Computed properties of LuZrF6 (Fm-3m)

LuZrF6 was modelled from ScZrF6 (Fm-3m) by replacing Sc by Lu.

Method
We optimised the atoms and lattice with plane-wave r2SCAN in our DFT code, keeping the symmetry. For comparison we relaxed it with the hybrid HSE06 (our DFT code), PBEsol (our DFT code) and the machine-learned potential SevenNet-0.

Computing times, on virtual CPUs of a shared AMD EPYC server
Method | k-points | One run
r2SCAN (our DFT code) | 8×8×8 | 34 s on 1 CPU
r2SCAN (VASP) | 8×8×8 | not given
PBEsol (our DFT code) | 8×8×8 | 27 s on 1 CPU
SCAN (VASP) | 8×8×8 | not given
MS0 (VASP) | 8×8×8 | not given
HSE06 (our DFT code) | 7×7×7 | 35 s on 6 CPUs
SevenNet-0 | n/a | under 1 s on 1 CPU
One run is the wall time to compute the 8-atom cell from scratch, at fixed geometry with those k-points, plus any analysis of its bands, orbitals and charges, which differs between methods.

HSE06 tends to make a metal's bands too wide and its moments too large, so a GGA is often nearer to measurement. The density of states is a broadened average over interpolated bands, and can be 20% or more from the value at the Fermi level itself.

Structure
The crystal is cubic (Fm-3m). Its primitive cell in POSCAR format:
LuZrF6
1.0
0 4.2409 4.2409
4.2409 0 4.2409
4.2409 4.2409 0
F Lu Zr
6 1 1
Direct
0.7482 0.2518 0.2518
0.2518 0.7482 0.7482
0.2518 0.7482 0.2518
0.7482 0.2518 0.7482
0.2518 0.2518 0.7482
0.7482 0.7482 0.2518
0 0 0
0.5 0.5 0.5

Properties
Method | Formation energy (eV/atom) | Volume per atom (Å³) | Density of states at E_F (states/eV per atom) | Highest phonon at Γ (cm⁻¹)
r2SCAN | −3.890 | 19.07 | 1.17 | 564
HSE06 | −3.766 | 19.14 | 0.98 | n/a
PBEsol | −3.614 | 18.87 | 1.01 | 561
SevenNet-0 | −3.650 | 19.43 | n/a | 499

It has no band gap in r2SCAN, and the states at the Fermi level are mainly Zr d. It has none in HSE06 either.

Stability
At 0 K, r2SCAN finds no imaginary vibration at the zone centre, though PBEsol finds almost no stiffness against one strain.